Relaxed structures: InGa2Al3As6

Shear strain was applied to InGa2Al3As6 between [010] and [001]. The strain is the decrease of the right angle between them, in hundredths of a radian. Indices refer to the conventional cell of the ordered crystal (Pm). Only the atoms relaxed in the strained cells.

InGa2Al3As6 (Pm), +1.5% shear strain between [010] and [001], relaxed in PBEsol (GPAW):
12
Lattice="0 -0.0065 7.046 4.0652 0.0305 0 0.0747 9.959 -0.0002" pbc="T T T"
In 2.076 6.665 1.17
As 2.108 9.272 1.171
Al 4.086 3.284 2.372
As 0.047 5.704 2.444
As 2.054 2.464 3.539
Al 2.104 9.965 3.54
Ga 4.112 6.667 4.7
As 0.072 9.117 4.692
As 2.08 5.784 5.781
Al 2.053 3.328 5.854
Ga 4.064 0.085 7.02
As 0.021 2.535 7.037

InGa2Al3As6 (Pm), +3% shear strain between [010] and [001], relaxed in PBEsol (GPAW):
12
Lattice="-0.0001 -0.0065 7.046 4.0652 0.061 0 0.1494 9.959 -0.0002" pbc="T T T"
In 2.119 6.68 1.17
As 2.183 9.287 1.171
Al 4.106 3.315 2.372
As 0.093 5.704 2.444
As 2.076 2.479 3.539
Al 2.175 9.981 3.54
Ga 4.158 6.698 4.7
As 0.144 9.117 4.692
As 2.128 5.799 5.781
Al 2.073 3.343 5.854
Ga 4.064 0.116 7.02
As 0.042 2.535 7.037

InGa2Al3As6 (Pm), +4.5% shear strain between [010] and [001], relaxed in PBEsol (GPAW):
12
Lattice="-0.0001 -0.0065 7.046 4.0652 0.0915 0 0.2241 9.959 -0.0002" pbc="T T T"
In 2.159 6.695 1.169
As 2.258 9.302 1.171
Al 4.127 3.345 2.372
As 0.137 5.704 2.444
As 2.098 2.495 3.539
Al 2.247 9.996 3.54
Ga 4.206 6.729 4.699
As 0.217 9.117 4.692
As 2.177 5.814 5.78
Al 2.093 3.358 5.854
Ga 4.064 0.146 7.021
As 0.063 2.535 7.038
